Tetragonal Hg2Mg3S4Se from first principles

This crystal was built from Hg2Zn3S4Se (I-4m2; itself made from Zn5S4Se by substitution) by replacing Zn by Mg.

How was it computed?
PBEsol: plane-wave DFT (VASP), gave the structure
HSE06: hybrid DFT (VASP), at the PBEsol geometry
PET-MAD-S 1.6: machine-learned potential, relaxed for itself

Computing times, on virtual CPUs of a shared Intel Xeon server
Method | k-points | One run
PBEsol (VASP) | 6×6×6 | 2.7 min on 1 CPU
r2SCAN (VASP) | 6×6×6 | 2.7 min on 4 CPUs
MGGAC (VASP) | 6×6×6 | 7.9 min on 1 CPU
HSE06 (VASP) | 3×3×3 | 1.9 min on 6 CPUs
HSE03 (VASP) | 3×3×3 | 1.7 min on 6 CPUs
PET-MAD-S 1.6 | n/a | under 1 s on 1 CPU
One run is the wall time to compute the 10-atom cell from scratch, at fixed geometry with those k-points, plus any analysis of its bands, orbitals and charges, which differs between methods.

Spin-orbit coupling is left out of the properties listed below, though the crystal holds Hg. The formation energy's elemental references include the S8 molecule.

Where are the atoms?
The crystal is tetragonal (I-4m2). Its primitive cell in POSCAR format:
Hg2Mg3S4Se
1.0
0 -4.1314 0
-4.1314 0 0
2.0657 -2.0657 -14.261
S Mg Se Hg
4 3 1 2
Direct
0.6508 0.8492 0.6985
0.0461 0.4539 0.9077
0.4539 0.0461 0.0923
0.8492 0.6508 0.3015
0.3028 0.6972 0.3944
0.6972 0.3028 0.6056
0.5 0.5 0
0.25 0.25 0.5
0.0984 0.9016 0.8031
0.9016 0.0984 0.1969

What does the calculation predict?
Band gap (eV): PBEsol gives 1.29, HSE06 gives 2.39
Formation energy (eV/atom): PBEsol gives −0.872, PET-MAD-S 1.6 gives −1.049
Volume per atom (Å³): PBEsol gives 24.34, PET-MAD-S 1.6 gives 24.74
Bulk modulus (GPa): PBEsol gives 56, PET-MAD-S 1.6 gives 54
Harmonic-mean electron mass (m_e): PBEsol gives 0.162

In PBEsol the gap is direct; the valence edge is mainly S p.

What is known of its stability?
At 0 K, PBEsol finds no imaginary vibration at the zone centre.